Relaxed structures: SnGe7

In SnGe7, every Sn atom was replaced by Si or Pb. Each began in the structure of SnGe7, and the atoms and the lattice relaxed within its symmetry.

SnGe7 (P3m1), relaxed in PBE (Quantum ESPRESSO):
{"group": "P3m1", "cell": {"a": 4.147, "c": 13.653}, "sites": [["Ge", "1a", 0, 0, 0.4103], ["Ge", "1a", 0, 0, 0.5929], ["Ge", "1a", 0, 0, 0.8964], ["Ge", "1b", "1/3", "2/3", 0.1678], ["Ge", "1b", "1/3", "2/3", 0.3512], ["Ge", "1c", "2/3", "1/3", 0.6521], ["Ge", "1c", "2/3", "1/3", 0.837], ["Sn", "1a", 0, 0, 0.0923]]}

PbGe7 (P3m1), relaxed in PBE (Quantum ESPRESSO):
{"group": "P3m1", "cell": {"a": 4.169, "c": 13.875}, "sites": [["Ge", "1a", 0, 0, 0.413], ["Ge", "1a", 0, 0, 0.5927], ["Ge", "1a", 0, 0, 0.8907], ["Ge", "1b", "1/3", "2/3", 0.1749], ["Ge", "1b", "1/3", "2/3", 0.3554], ["Ge", "1c", "2/3", "1/3", 0.6504], ["Ge", "1c", "2/3", "1/3", 0.833], ["Pb", "1a", 0, 0, 0.0899]]}
